Crystal record: Y2SSeH2 (P-3m1)

The starting structure is a calculated one from the Alexandria database (agm004743723).

Method
HSE06: hybrid DFT (our DFT code), gave the structure
r2SCAN: meta-GGA DFT (our DFT code), relaxed for itself
PET-OMAD-S: machine-learned potential, relaxed for itself
r2SCAN+rVV10: meta-GGA DFT (our DFT code), relaxed for itself

Computing times, on virtual CPUs of a shared AMD EPYC server
Method | k-points | One run
HSE06 (our DFT code) | 8×8×4 | 43 s on 2 CPUs
HSE06 (VASP) | 4×4×2 | not given
r2SCAN (our DFT code) | 8×8×4 | 13 s on 1 CPU
r2SCAN+rVV10 (our DFT code) | 8×8×4 | 9.7 s on 1 CPU
HISS (our DFT code) | 5×5×2 | 27 s on 1 CPU
PET-OMAD-S | n/a | under 1 s on 1 CPU
One run is the wall time to compute the 6-atom cell from scratch, at fixed geometry with those k-points, plus any analysis of its bands, orbitals and charges, which differs between methods. Semilocal runs correct the energies, forces and stresses of HSE06 (VASP) for a coarse k-mesh, and a single run's time leaves them out.

The formation energy's elemental references include the S8 molecule.

Structure
The crystal is trigonal (P-3m1). Its primitive cell in JSON:
{"lattice_angstrom": [[3.7929, 0.0, 0.0], [-1.8965, 3.2848, 0.0], [0.0, 0.0, 7.5977]], "species": ["H", "H", "S", "Se", "Y", "Y"], "fractional": [[0.3333, 0.6667, 0.7441], [0.6667, 0.3333, 0.2559], [0.0, 0.0, 0.5], [0.0, 0.0, 0.0], [0.3333, 0.6667, 0.259], [0.6667, 0.3333, 0.741]]}

Properties
Property | HSE06 | r2SCAN | PET-OMAD-S | r2SCAN+rVV10
Band gap (eV) | 2.78 | 2.42 | n/a | 2.40
Formation energy (eV/atom) | −1.674 | −1.718 | −1.579 | −1.766
Volume per atom (Å³) | 15.78 | 15.94 | 15.34 | 15.78
Bulk modulus (GPa) | n/a | n/a | 87 | n/a
Harmonic-mean electron mass (m_e) | n/a | 0.316 | n/a | 0.304
Harmonic-mean hole mass (m_e) | n/a | 0.26 | n/a | 0.25

In HSE06 the gap is direct; the valence edge is mainly H s and Se p; the conduction edge is mainly Y d.

Stability
At 0 K, PBEsol in our DFT code finds no imaginary vibration at the zone centre.